Crystal record: HfNiSi (P4/nmm)

This crystal was modelled from HfTiSi (P4/nmm) by replacing Ti by Ni.

How was it computed?
Our DFT code relaxed the cell in r2SCAN, with our DFT code's soft PAW datasets, plane waves to 500 eV, Gaussian smearing of 0.1 eV. A copy was also relaxed with the hybrid HSE06 (our DFT code) and PBEsol (our DFT code).

Computing times, on virtual CPUs of a shared AMD EPYC server
Method | k-points | One run
r2SCAN (our DFT code) | 11×11×6 | 46 s on 1 CPU
PBEsol (our DFT code) | 11×11×6 | 43 s on 1 CPU
r2SCAN+rVV10 (our DFT code) | 11×11×6 | 33 s on 1 CPU
HSE06 (our DFT code) | 9×9×5 | 43 s on 6 CPUs
HISS (our DFT code) | 9×9×5 | 45 s on 6 CPUs
RPA@r2SCAN (VASP) | n/a | not given
PBEsol+DMFT (w2dynamics) | 12×12×8 | not given
One run is the wall time to compute the 6-atom cell from scratch, at fixed geometry with those k-points, plus any analysis of its bands, orbitals and charges, which differs between methods. The RPA's time for a cell covers about twenty starts of its program, on the primitive cell and several k-meshes, which count as one run. DMFT's k-points and times are for primitive cells, which can have fewer atoms, and one run covers its bands and all the iterations of its loop.

The properties listed below are for a state with no moment on Ni. HSE06 tends to make a metal's bands too wide and its moments too large, so a GGA is often nearer to measurement. The density of states is a broadened average over interpolated bands, and can be 20% or more from the value at the Fermi level itself.

What does the calculation predict?
Property | Method and value
Formation energy (eV/atom) | r2SCAN gives −0.860, HSE06 gives −0.873, PBEsol gives −0.899
Volume per atom (Å³) | r2SCAN gives 14.65, HSE06 gives 14.73, PBEsol gives 14.46
Bulk modulus (GPa) | HSE06 gives 172, PBEsol gives 178
Density of states at E_F (states/eV per atom) | r2SCAN gives 0.48, HSE06 gives 0.33, PBEsol gives 0.51
Shear modulus (GPa) | HSE06 gives 94, PBEsol gives 102
Debye temperature from elasticity (K) | HSE06 gives 416, PBEsol gives 430

It has no band gap in r2SCAN, and the states at the Fermi level are mainly Ni d and Hf d. It has none in HSE06 or HISS either. Dynamical mean-field theory (PBEsol+DMFT in w2dynamics; U = 8.5 eV and J = 0.93 eV on Ni d) describes the paramagnet at 600 K. Such results depend on U and J. The paramagnet is a Fermi liquid. It has a mass enhancement of 1.2 and no large unscreened d moment.

What is known of its stability?
At 0 K, r2SCAN finds no imaginary vibration at the zone centre. The RPA's numerical error is about 5 meV per atom in a crystal with a clear gap and 15 in one without, or at times three times that, so it doesn't resolve smaller differences. Its formation energies count from magnetic elements whose own energies can be 0.1 to 0.2 eV per atom off. In RPA@r2SCAN (VASP), at the r2SCAN geometry, this crystal's formation energy from the elements is −0.749 eV/atom.

Where are the atoms?
The crystal is tetragonal (P4/nmm). Its primitive cell in extended XYZ format, in Å:
6
Lattice="2.6377 0 2.6377 2.6377 0 -2.6377 0 6.3151 0" pbc="T T T"
Si 1.319 4.875 1.319
Si 1.319 1.44 -1.319
Ni 0 0 0
Ni 2.638 0 0
Hf 1.319 2.106 1.319
Hf 1.319 4.209 -1.319